VSbCl (P3m1)

This crystal was derived from TaAsI (P3m1; itself made from VSe2 by substitution) by replacing As by Sb, then replacing I by Cl, then replacing Ta by V.

We optimised the atoms and lattice with plane-wave PBE+D3(BJ) in VASP, keeping the symmetry.

Computing times, on virtual CPUs of a shared server
Method | k-points | One run
PBE+D3(BJ) (VASP) | 15×15×5 | 5.1 min on 1 CPU
One run is the wall time to compute the 3-atom cell from scratch, at fixed geometry with those k-points, plus any analysis of its bands, orbitals and charges, which differs between methods.

The density of states is a broadened average over interpolated bands, and can be 20% or more from the value at the Fermi level itself. The orbitals' densities at the program's own Fermi level add up to more than the PBE+D3(BJ) density of states. Two such values in three are over 10% too low, and some by half. The Fermi velocity is from interpolated bands, which at times puts it 10 to 20% too low. Bulk VSbCl was computed with parallel spins. At its relaxed geometry under PBE+D3(BJ), the lower of two antiparallel starts ends about 55 meV per magnetic atom lower, so the moment, gap and stability given are not the ground state's.

The crystal is trigonal (P3m1). Its primitive cell in fractional coordinates:
a, b, c = 3.199, 3.199, 6.937 Å; α, β, γ = 90°, 90°, 120°
Sb 0.3333 0.6667 0.2728
Cl 0.6667 0.3333 0.7568
V 0 0 0.9704

Formation energy (eV/atom): PBE+D3(BJ) gives −0.455
Spin moment per atom (μB): PBE+D3(BJ) gives 0.37
Volume per atom (Å³): PBE+D3(BJ) gives 20.49
Density of states at E_F (states/eV per atom): PBE+D3(BJ) gives 0.44
Mean Fermi velocity (10⁵ m/s): PBE+D3(BJ) gives 1.9

It has no band gap in PBE+D3(BJ), and the states at the Fermi level are mainly V d.